Relaxed structures: CaB2SnO6

In CaB2SnO6, every Sn atom was replaced by Cr or Pt. Each began in the structure of CaB2SnO6, and the atoms and the lattice relaxed within its symmetry.

CaB2SnO6 (R-3), relaxed in PBE (VASP):
{"group": "R-3", "cell": {"a": 4.919, "c": 16.349}, "sites": [["B", "6c", 0, 0, 0.2392], ["Ca", "3a", 0, 0, 0], ["O", "18f", 0.0276, 0.2946, 0.242], ["Sn", "3b", 0, 0, 0.5]]}
